Relaxed structures: CdSnP2

A uniaxial stress strained CdSnP2 along [1-100]. Positive strain is tensile. Indices refer to the conventional cell of the ordered crystal (R3m). On the cubic axes of the simpler crystal in which Cd and Sn aren't told apart, [1-100] is of the type <211>. The atoms and the rest of the lattice relaxed, so that the only stress is the imposed one.

CdSnP2 (R3m), -0.8% uniaxial strain along [1-100], relaxed in PBEsol (VASP):
{"group": "Cm", "cell": {"a": 7.159, "b": 4.187, "c": 7.144, "beta": 109.29}, "sites": [["Cd", "2a", 0.3688, 0, 0.1027], ["P", "2a", 0.0022, 0, 0.0092], ["P", "2a", 0.4968, 0, 0.492], ["Sn", "2a", 0.3822, 0.5, 0.6461]]}

CdSnP2 (R3m), -1.6% uniaxial strain along [1-100], relaxed in PBEsol (VASP):
{"group": "Cm", "cell": {"a": 7.101, "b": 4.208, "c": 7.135, "beta": 108.93}, "sites": [["Cd", "2a", 0.3701, 0, 0.1032], ["P", "2a", 0.0011, 0, 0.0088], ["P", "2a", 0.4963, 0, 0.4919], ["Sn", "2a", 0.3825, 0.5, 0.6461]]}

CdSnP2 (R3m), -2.4% uniaxial strain along [1-100], relaxed in PBEsol (VASP):
{"group": "Cm", "cell": {"a": 7.043, "b": 4.229, "c": 7.126, "beta": 108.53}, "sites": [["Cd", "2a", 0.3713, 0, 0.1037], ["P", "2a", 0.496, 0, 0.4919], ["P", "2a", 0.4998, 0.5, 0.0084], ["Sn", "2a", 0.383, 0.5, 0.6461]]}

CdSnP2 (R3m), -2.4% uniaxial strain along [1-100], other dimensions held, relaxed in PBEsol (VASP):
{"group": "Cm", "cell": {"a": 7.044, "b": 4.167, "c": 7.133, "beta": 109.22}, "sites": [["Cd", "2a", 0.3714, 0, 0.1048], ["P", "2a", 0.0013, 0, 0.008], ["P", "2a", 0.4949, 0, 0.491], ["Sn", "2a", 0.3824, 0.5, 0.6462]]}
